Relaxed structures: BaAl2

In BaAl2, every Ba atom was replaced by Ca, Sr or Lu. Each began in the structure of BaAl2, and the atoms and the lattice relaxed within its symmetry.

BaAl2 (Fd-3m), relaxed in WC (ABINIT):
{"group": "Fd-3m", "origin": 2, "cell": {"a": 8.424}, "sites": [["Al", "16c", 0, 0, 0], ["Ba", "8b", 0.125, 0.125, 0.625]]}

BaAl2 (Fd-3m), relaxed in optB88-vdW (CP2K):
{"group": "Fd-3m", "origin": 2, "cell": {"a": 8.593}, "sites": [["Al", "16c", 0, 0, 0], ["Ba", "8b", 0.125, 0.125, 0.625]]}

SrAl2 (Fd-3m), relaxed in optB88-vdW (CP2K):
{"group": "Fd-3m", "origin": 2, "cell": {"a": 8.298}, "sites": [["Al", "16c", 0, 0, 0], ["Sr", "8b", 0.125, 0.125, 0.625]]}

LuAl2 (Fd-3m), relaxed in WC (ABINIT):
{"group": "Fd-3m", "origin": 2, "cell": {"a": 7.674}, "sites": [["Al", "16c", 0, 0, 0], ["Lu", "8b", 0.125, 0.125, 0.625]]}

CaAl2 (Fd-3m), held on the lattice of BaAl2, relaxed in PBEsol (VASP):
{"group": "Fd-3m", "origin": 2, "cell": {"a": 8.392}, "sites": [["Al", "16c", 0, 0, 0], ["Ca", "8b", 0.125, 0.125, 0.625]]}
